Relaxed structures: Hf2TiS2Se4

In Hf2TiS2Se4, every Hf atom was replaced by Zr or Sn. Each began in the structure of Hf2TiS2Se4, and the atoms and the lattice relaxed within its symmetry.

Hf2TiS2Se4 (P3m1), relaxed in rVV10 (our DFT code):
{"group": "P3m1", "cell": {"a": 3.684, "c": 18.158}, "sites": [["Hf", "1a", 0, 0, 0.6643], ["Hf", "1a", 0, 0, 0.9985], ["S", "1b", "1/3", "2/3", 0.7441], ["S", "1c", "2/3", "1/3", 0.5845], ["Se", "1b", "1/3", "2/3", 0.0886], ["Se", "1b", "1/3", "2/3", 0.4203], ["Se", "1c", "2/3", "1/3", 0.254], ["Se", "1c", "2/3", "1/3", 0.9085], ["Ti", "1a", 0, 0, 0.3372]]}

Hf2TiS2Se4 (P3m1), relaxed in HSE06+D3 (VASP):
{"group": "P3m1", "cell": {"a": 3.639, "c": 18.508}, "sites": [["Hf", "1a", 0, 0, 0.6642], ["Hf", "1a", 0, 0, 0.9996], ["S", "1b", "1/3", "2/3", 0.741], ["S", "1c", "2/3", "1/3", 0.5873], ["Se", "1b", "1/3", "2/3", 0.0858], ["Se", "1b", "1/3", "2/3", 0.4154], ["Se", "1c", "2/3", "1/3", 0.2572], ["Se", "1c", "2/3", "1/3", 0.9133], ["Ti", "1a", 0, 0, 0.3363]]}

Zr2TiS2Se4 (P3m1), relaxed in r2SCAN+D3(BJ) (our DFT code):
{"group": "P3m1", "cell": {"a": 3.672, "c": 18.031}, "sites": [["S", "1b", "1/3", "2/3", 0.7438], ["S", "1c", "2/3", "1/3", 0.5839], ["Se", "1b", "1/3", "2/3", 0.089], ["Se", "1b", "1/3", "2/3", 0.4181], ["Se", "1c", "2/3", "1/3", 0.2556], ["Se", "1c", "2/3", "1/3", 0.9097], ["Ti", "1a", 0, 0, 0.3369], ["Zr", "1a", 0, 0, 0.6638], ["Zr", "1a", 0, 0, 0.9993]]}

Zr2TiS2Se4 (P3m1), relaxed in rVV10 (our DFT code):
{"group": "P3m1", "cell": {"a": 3.704, "c": 18.096}, "sites": [["S", "1b", "1/3", "2/3", 0.7448], ["S", "1c", "2/3", "1/3", 0.5833], ["Se", "1b", "1/3", "2/3", 0.09], ["Se", "1b", "1/3", "2/3", 0.4201], ["Se", "1c", "2/3", "1/3", 0.2542], ["Se", "1c", "2/3", "1/3", 0.9076], ["Ti", "1a", 0, 0, 0.3373], ["Zr", "1a", 0, 0, 0.664], ["Zr", "1a", 0, 0, 0.9987]]}

Zr2TiS2Se4 (P3m1), relaxed in HSE06+D3 (VASP):
{"group": "P3m1", "cell": {"a": 3.665, "c": 18.462}, "sites": [["S", "1b", "1/3", "2/3", 0.7418], ["S", "1c", "2/3", "1/3", 0.5863], ["Se", "1b", "1/3", "2/3", 0.087], ["Se", "1b", "1/3", "2/3", 0.4151], ["Se", "1c", "2/3", "1/3", 0.2575], ["Se", "1c", "2/3", "1/3", 0.9123], ["Ti", "1a", 0, 0, 0.3363], ["Zr", "1a", 0, 0, 0.6641], ["Zr", "1a", 0, 0, 0.9996]]}

Sn2TiS2Se4 (P3m1), relaxed in r2SCAN+D3(BJ) (our DFT code):
{"group": "P3m1", "cell": {"a": 3.685, "c": 18.211}, "sites": [["S", "1b", "1/3", "2/3", 0.742], ["S", "1c", "2/3", "1/3", 0.5823], ["Se", "1b", "1/3", "2/3", 0.089], ["Se", "1b", "1/3", "2/3", 0.4179], ["Se", "1c", "2/3", "1/3", 0.2575], ["Se", "1c", "2/3", "1/3", 0.9113], ["Sn", "1a", 0, 0, 0.0001], ["Sn", "1a", 0, 0, 0.6621], ["Ti", "1a", 0, 0, 0.3378]]}

Sn2TiS2Se4 (P3m1), relaxed in rVV10 (our DFT code):
{"group": "P3m1", "cell": {"a": 3.76, "c": 18.001}, "sites": [["S", "1b", "1/3", "2/3", 0.745], ["S", "1c", "2/3", "1/3", 0.5798], ["Se", "1b", "1/3", "2/3", 0.0917], ["Se", "1b", "1/3", "2/3", 0.4203], ["Se", "1c", "2/3", "1/3", 0.2562], ["Se", "1c", "2/3", "1/3", 0.907], ["Sn", "1a", 0, 0, 0.6623], ["Sn", "1a", 0, 0, 0.9992], ["Ti", "1a", 0, 0, 0.3384]]}

Sn2TiS2Se4 (P3m1), relaxed in HSE06+D3 (VASP):
{"group": "P3m1", "cell": {"a": 3.676, "c": 18.599}, "sites": [["S", "1b", "1/3", "2/3", 0.7402], ["S", "1c", "2/3", "1/3", 0.5853], ["Se", "1b", "1/3", "2/3", 0.0865], ["Se", "1b", "1/3", "2/3", 0.4152], ["Se", "1c", "2/3", "1/3", 0.2591], ["Se", "1c", "2/3", "1/3", 0.9137], ["Sn", "1a", 0, 0, 0.0001], ["Sn", "1a", 0, 0, 0.6627], ["Ti", "1a", 0, 0, 0.3372]]}
